NaAg2In3S6 (C2/m)

This crystal was modelled from NaInS2 (R-3m) by replacing 66.7% of the Na by Ag in an ordered pattern.

Our DFT code relaxed the cell in PBEsol, with our DFT code's soft PAW datasets, plane waves to 420 eV, Gaussian smearing of 0.02 eV. That geometry also served for LDA (GPAW). A copy was also relaxed with the machine-learned potential PET-OMat-S.

Computing times, on virtual CPUs of a shared Intel Xeon (Granite Rapids) server
Method | k-points | One run
PBEsol (our DFT code) | 4×4×4 | 83 s on 1 CPU
LDA (GPAW) | 4×4×4 | not given
PET-OMat-S | n/a | 1.3 s on 1 CPU
One run is the wall time to compute the 12-atom cell from scratch, at fixed geometry with those k-points, plus any analysis of its bands, orbitals and charges, which differs between methods.

The formation energy's elemental references include the S8 molecule. In PBEsol, the valence edge lies off the points of symmetry and was only roughly located, which at times puts the hole mass 10% or more off.

The crystal is monoclinic (C2/m). Its primitive cell in extended XYZ format, in Å:
12
Lattice="-5.6531 -3.2638 0.044 5.6457 -3.251 -0.022 1.8467 1.0662 6.3813" pbc="T T T"
Ag 3.738 -4.341 3.191
Ag 1.868 -1.103 3.191
Na -0.024 -4.354 3.213
S -3.696 -2.183 1.539
S 3.74 -2.181 1.454
S 0.028 -2.105 1.517
S -1.998 -3.274 4.908
S -0.068 -0.089 4.886
S 1.865 -3.264 4.927
In -0.009 -6.512 0.022
In 1.879 -3.255 0
In -1.885 -3.262 0.022

Na has 6 S at 2.77 to 2.82 Å; In has 6 S at 2.59 to 2.69 Å; Ag has 6 S at 2.68 to 2.77 Å.

At 0 K, PBEsol finds no imaginary vibration at the zone centre.

Band gap (eV): PBEsol gives 0.30, LDA gives 0.19
Formation energy (eV/atom): PBEsol gives −0.573, PET-OMat-S gives −0.532
Volume per atom (Å³): PBEsol gives 19.62, PET-OMat-S gives 20.97
Bulk modulus (GPa): PBEsol gives 69, PET-OMat-S gives 39
Harmonic-mean hole mass (m_e): PBEsol gives 0.43
Shear modulus (GPa): PBEsol gives 26, PET-OMat-S gives 19

In PBEsol the gap is indirect; the valence edge is mainly S p and Ag d; the conduction edge is mainly In s, S p and Ag s.